Orthorhombic Zn5CdGeO8 from first principles

Zn5CdGeO8 was derived from Cd6SnO8 (Fm-3m) by replacing 83.3% of the Cd by Zn in an ordered pattern, then replacing Sn by Ge.

Method
VASP relaxed the cell in HSE06, with PBE PAW potentials (O, Zn, Ge_d, Cd), a 520 eV cutoff, Gaussian smearing of 0.02 eV, 25% exact exchange screened at 0.2 1/Å, and energies, forces and stresses corrected to twice the k-points along each axis by r2SCAN's change. A copy was also relaxed with r2SCAN (VASP) and the machine-learned potential MACE-MPA-0.

Computing times, on virtual CPUs of a shared Intel Xeon server
Method | k-points | One run
HSE06 (VASP) | 2×2×2 | 3.7 min on 6 CPUs
r2SCAN (VASP) | 5×5×5 | 4.5 min on 6 CPUs
rSCAN (VASP) | 5×5×5 | 3.6 min on 12 CPUs
ωB97X (VASP) | 3×3×3 | 7.5 min on 16 CPUs
MACE-MPA-0 | n/a | under 1 s on 1 CPU
One run is the wall time to compute the 15-atom cell from scratch, at fixed geometry with those k-points, plus any analysis of its bands, orbitals and charges, which differs between methods. Semilocal runs correct the energies, forces and stresses of HSE06 (VASP) for a coarse k-mesh, and a single run's time leaves them out.

Optical values are for the mean permittivity over polarisations, from direct transitions, broadened by 0.1 eV or more, and lack excitons, local fields and phonons. They have a k-mesh of their own (8×8×8), which can leave them a few per cent off. For HSE06 they come from its own bands, often on a coarser mesh. The onset of absorption is not the band gap. In tests on known crystals, it was typically 23% too low in PBEsol and 8% too low in r2SCAN, but 9% too high with the hybrid HSE06. The HSE06 k-mesh is coarse, which can put its gap about 0.1 eV off.

Properties
Band gap (eV): HSE06 gives 2.35, r2SCAN gives 1.21
Formation energy (eV/atom): HSE06 gives −1.440, r2SCAN gives −1.562, MACE-MPA-0 gives −1.463
Volume per atom (Å³): HSE06 gives 10.86, r2SCAN gives 10.83, MACE-MPA-0 gives 11.29
Onset of strong absorption (10 per μm), in eV: HSE06 gives 4.66, r2SCAN gives 3.66

In HSE06 the gap is direct; the valence edge is mainly O p; the conduction edge is mainly Zn s and O s. ωB97X typically makes a semiconductor's gap 4.2 eV too wide. The hybrid ωB97X in the program VASP disagrees on the band gap, giving 7.20 eV. WC in the program Quantum ESPRESSO disagrees on the band gap, giving 0.50 eV.

Stability
At 0 K, MACE-MPA-0 finds no imaginary vibration at the zone centre.

Structure
The crystal is orthorhombic, Immm (No. 71), with a = 6.032 Å, b = 6.228 Å, c = 8.676 Å. Its sites are O 4j (1/2, 0, 0.240), 4i (0, 0, 0.222), 8n (0.227, 0.212, 0); Zn 2b (1/2, 0, 0), 8k (1/4, 1/4, 1/4); Cd 2d (0, 1/2, 0); Ge 2a (0, 0, 0).